Relaxed structures: Sn3Si2Ge5

The amount of As in Sn3Si2Ge5 was varied, by putting it in place of one Ge atom (site 2 of 5) in cells of 30 and 10 atoms. In each cell the atoms and the lattice relaxed.

Sn3Si2Ge5 (R3m), relaxed in LAK (VASP):
{"group": "R3m", "cell": {"a": 4.256, "c": 52.096}, "sites": [["Ge", "3a", 0, 0, 0.1978], ["Ge", "3a", 0, 0, 0.4044], ["Ge", "3a", 0, 0, 0.4525], ["Ge", "3a", 0, 0, 0.801], ["Ge", "3a", 0, 0, 0.8492], ["Si", "3a", 0, 0, 0.0018], ["Si", "3a", 0, 0, 0.2446], ["Sn", "3a", 0, 0, 0.0524], ["Sn", "3a", 0, 0, 0.5953], ["Sn", "3a", 0, 0, 0.651]]}

As substituting for Ge (site 2 of 5) in Sn3Si2Ge5 (R3m), 6.67% As, relaxed in PBEsol (VASP):
30
Lattice="6.2921 -3.6328 -0.0013 6.2919 3.6324 -0.0007 -2.1 1.2124 16.9153" pbc="T T T"
Si 0 0.003 0.091
Si 4.192 -0.001 0.09
Si 8.391 -0.001 0.085
Sn 0.001 0.005 2.68
Sn 4.191 -0.003 2.68
Sn 8.395 -0.003 2.677
Ge 6.293 -1.203 3.621
Ge 4.203 2.417 3.622
Ge 8.382 2.417 3.621
Ge 2.104 -1.206 6.078
Ge 6.291 -1.219 6.077
Ge 4.185 2.427 6.078
Ge 4.194 -2.421 6.799
Ge 2.096 1.211 6.799
Ge 6.29 1.212 6.796
Ge 4.194 -2.42 9.248
Ge 2.096 1.211 9.249
As 6.29 1.212 9.293
Ge 4.145 -0.024 10.006
Ge 8.435 -0.027 10.005
Ge -0.004 0.056 10.007
Si 4.2 0.006 12.403
Si 8.381 0.004 12.402
Si 6.289 3.624 12.403
Sn 2.101 -1.207 13.283
Sn 6.29 -1.216 13.282
Sn 4.187 2.426 13.288
Sn 2.096 -1.208 16.115
Sn 6.289 -1.211 16.114
Sn 4.19 2.424 16.123

As substituting for Ge (site 2 of 5) in Sn3Si2Ge5 (R3m), 20% As, relaxed in PBEsol (VASP):
10
Lattice="-4.2442 0 0 2.1221 -3.6755 0 2.1221 1.2252 16.6077" pbc="T T T"
Si 0 0 0.072
Sn 0 0 2.668
Ge -2.122 -1.225 3.586
Ge -2.122 -1.225 6.046
Ge 0 -2.45 6.703
As 0 -2.45 9.163
Ge 0 0 9.724
Si 0 0 12.132
Sn 2.122 -1.225 12.976
Sn 2.122 -1.225 15.816

As substituting for Ge (site 2 of 5) in Sn3Si2Ge5 (R3m), 20% As, relaxed in LAK (VASP):
10
Lattice="-4.3272 0 0 2.1636 -3.7475 0 2.1636 1.2492 17.0851" pbc="T T T"
Si 0 0 0.087
Sn 0 0 2.732
Ge -2.164 -1.249 3.672
Ge -2.164 -1.249 6.186
Ge 0 -2.498 6.889
As 0 -2.498 9.396
Ge 0 0 10.041
Si 0 0 12.492
Sn 2.164 -1.249 13.368
Sn 2.164 -1.249 16.291
